Relaxed structures: Cu3SbS4

The amount of N in Cu3SbS4 was varied, by putting it in place of one S atom in cells of 32, 16 and 8 atoms. In each cell the atoms and the lattice relaxed.

Cu3SbS4 (I-42m), relaxed in optB88-vdW (VASP):
{"group": "I-42m", "cell": {"a": 5.437, "c": 10.839}, "sites": [["Cu", "2a", 0, 0, 0], ["Cu", "4d", 0, 0.5, 0.25], ["S", "8i", 0.2342, 0.2342, 0.1332], ["Sb", "2b", 0, 0, 0.5]]}

N substituting for S in Cu3SbS4 (I-42m), 6.25% N, relaxed in r2SCAN (our DFT code):
32
Lattice="-5.3233 -5.3233 0 5.3054 -5.3054 0.0105 0.0193 5.304 10.6432" pbc="T T T"
Sb 2.636 -7.959 0.012
Cu -0.038 -5.285 0.029
Sb 2.526 -2.526 0.179
Cu 0.194 -0.194 0.204
N 1.353 -1.353 1.308
S 1.248 -6.571 1.43
S 4.053 -4.053 1.381
S -1.307 -4.017 1.446
Cu -2.862 -5.512 2.425
Cu 0.189 -2.461 2.425
Cu -0.03 -7.989 2.69
Cu 2.665 -5.293 2.69
S -1.46 -6.685 3.869
S -3.907 -4 3.872
S 1.361 -3.863 3.869
S -1.323 -1.416 3.872
Sb -0.01 -5.314 5.28
Cu -2.636 -2.687 5.258
Cu 2.64 -2.64 5.321
Sb 0.002 -0.002 5.33
S -1.389 -3.934 6.731
S -3.902 -1.421 6.692
S -1.408 1.408 6.735
S 1.385 -1.385 6.786
Cu -2.664 -0.016 7.993
Cu 0.016 2.664 7.993
Cu -0.02 -2.68 8.052
Cu 2.68 0.02 8.052
S 1.24 -4.098 9.315
S -1.306 -1.283 9.31
S 4.098 -1.24 9.315
S 1.283 1.306 9.31

N substituting for S in Cu3SbS4 (I-42m), 6.25% N, relaxed in PBEsol (our DFT code):
32
Lattice="-5.2887 -5.2887 0 5.27 -5.27 0.0125 0.0217 5.267 10.5405" pbc="T T T"
Cu -0.037 -5.252 0.03
Sb 2.506 -2.506 0.188
Cu 0.191 -0.191 0.206
N 1.32 -1.32 1.327
S 1.218 -6.507 1.437
S -1.279 -4.01 1.448
S 4.049 -4.049 1.388
Cu -2.826 -5.459 2.398
Cu 0.17 -2.463 2.398
Cu -0.028 -7.937 2.668
Cu 2.648 -5.261 2.668
S -1.475 -6.662 3.814
S -3.857 -3.96 3.811
S 1.373 -3.813 3.814
S -1.329 -1.431 3.811
Sb -0.001 -5.288 5.232
Cu -2.613 -2.676 5.198
Cu 2.618 -2.618 5.273
Sb -0.004 0.004 5.283
S -3.843 -1.445 6.644
S -1.398 -3.891 6.678
S 1.397 -1.397 6.745
S -1.429 1.429 6.699
Cu -2.648 -0.017 7.918
Cu 0.017 2.648 7.918
Cu -0.017 -2.667 7.973
Cu 2.667 0.017 7.973
S 1.196 -4.108 9.211
S -1.276 -1.26 9.203
S 4.108 -1.196 9.211
S 1.26 1.276 9.203
Sb 2.638 -2.638 10.539

N substituting for S in Cu3SbS4 (I-42m), 6.25% N, relaxed in HSE06 (our DFT code):
32
Lattice="-5.3478 -5.3478 0 5.3386 -5.3386 0.0051 0.0096 5.3382 10.7057" pbc="T T T"
Cu -0.043 -5.305 0.028
Sb -2.678 -2.67 0.017
Sb 2.558 -2.558 0.157
Cu 0.221 -0.221 0.199
N 1.41 -1.41 1.273
S 1.292 -6.64 1.402
S 4.039 -4.039 1.361
S -1.341 -4.007 1.452
Cu -2.895 -5.56 2.436
Cu 0.212 -2.453 2.436
Cu -0.019 -8.039 2.697
Cu 2.691 -5.329 2.697
S -1.412 -6.688 3.925
S -3.955 -4.051 3.927
S 1.34 -3.936 3.925
S -1.297 -1.393 3.927
Sb -0.027 -5.321 5.312
Cu -2.66 -2.688 5.297
Cu 2.655 -2.655 5.348
Sb 0.005 -0.005 5.356
S -1.374 -3.974 6.749
S -3.983 -1.365 6.688
S -1.375 1.375 6.734
S 1.357 -1.357 6.788
Cu -2.687 -0.004 8.036
Cu 0.004 2.687 8.036
Cu -0.027 -2.678 8.102
Cu 2.678 0.027 8.102
S 1.282 -4.071 9.392
S -1.353 -1.304 9.383
S 4.071 -1.282 9.392
S 1.304 1.353 9.383

N substituting for S in Cu3SbS4 (I-42m), 12.5% N, relaxed in r2SCAN (our DFT code):
16
Lattice="2.645 2.6344 5.2722 -2.6344 -2.645 5.2722 5.2475 -5.2475 0.0108" pbc="T T T"
Sb 2.485 -2.485 0.141
Cu 0.181 -0.181 0.163
N 1.325 -1.325 1.3
S 4.017 -4.017 1.384
Cu 0.187 -2.437 2.438
Cu 2.437 -0.187 2.438
Cu 2.626 -5.245 2.702
Cu 5.245 -2.626 2.702
S 1.312 -3.845 3.889
S -1.342 -1.444 3.889
S 3.845 -1.312 3.889
S 1.444 1.342 3.889
Sb 5.235 -5.235 5.279
Cu 2.595 -2.595 5.283
S 3.852 -3.852 6.697
S 1.341 -1.341 6.714

N substituting for S in Cu3SbS4 (I-42m), 12.5% N, relaxed in PBEsol (our DFT code):
16
Lattice="2.6265 2.6122 5.2302 -2.6122 -2.6265 5.2302 5.208 -5.208 0.0144" pbc="T T T"
Sb 2.468 -2.468 0.155
Cu 0.183 -0.183 0.154
N 1.296 -1.296 1.318
S 4.017 -4.017 1.397
Cu 0.169 -2.431 2.416
Cu 2.431 -0.169 2.416
Cu 2.61 -5.211 2.688
Cu 5.211 -2.61 2.688
S 1.315 -3.8 3.842
S -1.352 -1.467 3.839
S 3.8 -1.315 3.842
S 1.467 1.352 3.839
Sb 5.189 -5.189 5.23
Cu 2.576 -2.576 5.24
S 3.8 -3.8 6.667
S 1.345 -1.345 6.67

N substituting for S in Cu3SbS4 (I-42m), 12.5% N, relaxed in HSE06 (our DFT code):
16
Lattice="2.6551 2.654 5.291 -2.654 -2.6551 5.291 5.2749 -5.2749 0.0013" pbc="T T T"
Sb 2.508 -2.508 0.111
Cu 0.195 -0.195 0.171
S 3.99 -3.99 1.346
N 1.375 -1.375 1.262
Cu 0.202 -2.426 2.441
Cu 2.426 -0.202 2.441
Cu 2.635 -5.264 2.703
Cu 5.264 -2.635 2.703
S 1.287 -3.886 3.927
S -1.326 -1.411 3.929
S 3.886 -1.287 3.927
S 1.411 1.326 3.929
Sb 5.265 -5.265 5.298
Cu 2.596 -2.596 5.305
S 3.9 -3.9 6.684
S 1.315 -1.315 6.742

N substituting for S in Cu3SbS4 (I-42m), 25% N, relaxed in r2SCAN (our DFT code):
8
Lattice="-5.1472 -0.016 0.0044 0.016 5.1472 0.0044 -2.5772 -2.586 -5.1959" pbc="T T T"
Sb -5.288 0.125 -5.066
Cu -7.561 2.398 -5.03
N -6.433 1.269 -3.89
S -3.813 -1.35 -3.791
Cu -2.408 0.195 -2.731
Cu -5.342 2.392 -2.726
S -3.925 1.206 -1.353
S -1.206 3.925 -1.353

N substituting for S in Cu3SbS4 (I-42m), 25% N, relaxed in PBEsol (our DFT code):
8
Lattice="-5.1085 -0.0184 0.0013 0.0184 5.1085 0.0013 -2.5622 -2.5648 -5.158" pbc="T T T"
Sb -5.256 0.129 -5.028
Cu -7.508 2.382 -5.008
S -3.767 -1.36 -3.753
N -6.409 1.282 -3.84
Cu -2.401 0.178 -2.712
Cu -5.287 2.382 -2.71
S -3.911 1.177 -1.364
S -1.177 3.911 -1.364

N substituting for S in Cu3SbS4 (I-42m), 25% N, relaxed in optB88-vdW (VASP):
8
Lattice="-5.2014 -0.0191 0.0012 0.0191 5.2014 0.0012 -2.609 -2.6115 -5.2525" pbc="T T T"
Sb -5.348 0.127 -5.122
Cu -7.637 2.417 -5.091
N -6.518 1.298 -3.921
S -3.842 -1.379 -3.825
Cu -2.434 0.201 -2.765
Cu -5.402 2.415 -2.764
S -3.978 1.206 -1.382
S -1.206 3.978 -1.382

N substituting for S in Cu3SbS4 (I-42m), 25% N, relaxed in HSE06 (our DFT code):
8
Lattice="-5.1596 -0.0056 0.0103 0.0056 5.1596 0.0103 -2.5722 -2.5929 -5.2333" pbc="T T T"
Sb -5.275 0.11 -5.114
Cu -7.569 2.404 -5.035
N -6.401 1.235 -3.957
S -3.847 -1.318 -3.814
Cu -2.401 0.239 -2.752
Cu -5.398 2.395 -2.742
S -3.926 1.238 -1.331
S -1.238 3.926 -1.331
